Crystal record: Fe3Pt2Co3 (P-4m2)

This crystal was modelled from Fe3Pt2Ni3 (P-4m2; itself made from PtNi3 by substitution) by replacing Ni by Co.

Method
We optimised the atoms and lattice with plane-wave PBE in VASP, keeping the symmetry. We then ran all-electron LDA (FLEUR) on the result. For comparison we relaxed it with the machine-learned potential PET-OMat-S.

Computing times, on virtual CPUs of a shared server
Method | k-points | One run
PBE (VASP) | 11×11×5 | not given
LDA (FLEUR) | 11×11×5 | 12 min on 4 CPUs
PET-OMat-S | n/a | under 1 s on 1 CPU
One run is the wall time to compute the 8-atom cell from scratch, at fixed geometry with those k-points, plus any analysis of its bands, orbitals and charges, which differs between methods.

The density of states is a broadened average over interpolated bands, and can be 20% or more from the value at the Fermi level itself. The spins were started parallel, and another order may lie lower.

Structure
data_Fe3Pt2Co3
_symmetry_space_group_name_H-M 'P-4m2'
_symmetry_Int_Tables_number 115
_cell_length_a 3.678
_cell_length_b 3.678
_cell_length_c 7.477
_cell_angle_alpha 90
_cell_angle_beta 90
_cell_angle_gamma 90
loop_
_atom_site_label
_atom_site_fract_x
_atom_site_fract_y
_atom_site_fract_z
Fe1 0.5 0 0.255
Fe2 0.5 0.5 0
Co1 0 0.5 0.2529
Co2 0.5 0.5 0.5
Pt1 0 0 0
Pt2 0 0 0.5

Stability
At 0 K, PET-OMat-S finds no imaginary vibration in a supercell of 32 atoms.

Properties
Property | PBE | PET-OMat-S | LDA
Formation energy (eV/atom) | −0.097 | −0.100 | n/a
Spin moment per atom (μB) | 1.77 | n/a | 1.66
Volume per atom (Å³) | 12.64 | 12.56 | n/a
Bulk modulus (GPa) | n/a | 160 | n/a
Density of states at E_F (states/eV per atom) | 0.98 | n/a | 1.10

It has no band gap in PBE, and the states at the Fermi level are mainly Co d and Fe d.